Relaxed structures: PbSnSSe

The amount of Ga in PbSnSSe was varied, by putting it in place of one Pb atom in cells of 32 and 16 atoms. In each cell the atoms and the lattice relaxed.

Ga substituting for Pb in PbSnSSe (Pmm2), 12.5% Ga, relaxed in PBE (VASP):
{"group": "Fmm2", "cell": {"a": 12.004, "b": 16.863, "c": 17.542}, "sites": [["Ga", "4a", 0, 0, 0.0616], ["Pb", "4a", 0, 0, 0.3103], ["Pb", "4a", 0, 0, 0.5618], ["Pb", "4a", 0, 0, 0.8116], ["Pb", "8c", 0, 0.2484, 0.0608], ["Pb", "8c", 0, 0.2499, 0.3115], ["S", "8b", 0.25, 0.25, 0.0748], ["S", "8b", 0.25, 0.25, 0.3272], ["S", "8d", 0.2486, 0, 0.0742], ["S", "8d", 0.25, 0, 0.8253], ["Se", "8c", 0, 0.1217, 0.9398], ["Se", "8c", 0, 0.1229, 0.1857], ["Se", "8c", 0, 0.125, 0.4379], ["Se", "8c", 0, 0.1256, 0.6875], ["Sn", "16e", 0.2485, 0.1233, 0.1744], ["Sn", "16e", 0.2486, 0.1245, 0.927]]}

Ga substituting for Pb in PbSnSSe (Pmm2), 25% Ga, relaxed in PBE (VASP):
16
Lattice="8.3476 0 0 -4.1738 -5.9757 -4.3456 4.1738 5.9757 -4.3456" pbc="T T T"
Sn 4.193 -0.004 -7.801
Sn 8.329 -0.004 -7.801
Pb 6.261 2.988 -5.454
Pb -2.087 -2.988 -5.444
Pb 2.087 -2.988 -5.434
Ga 2.087 2.988 -5.422
S 2.087 0.023 -5.236
S 6.261 0.001 -5.249
Sn 0.019 0.004 -3.456
Sn 4.155 0.004 -3.456
Se 4.128 2.988 -3.297
Se 8.393 2.988 -3.297
Se -0.063 -2.988 -3.195
Se 4.237 -2.988 -3.195
S 2.087 -0.001 -0.903
S 6.261 -0.023 -0.891
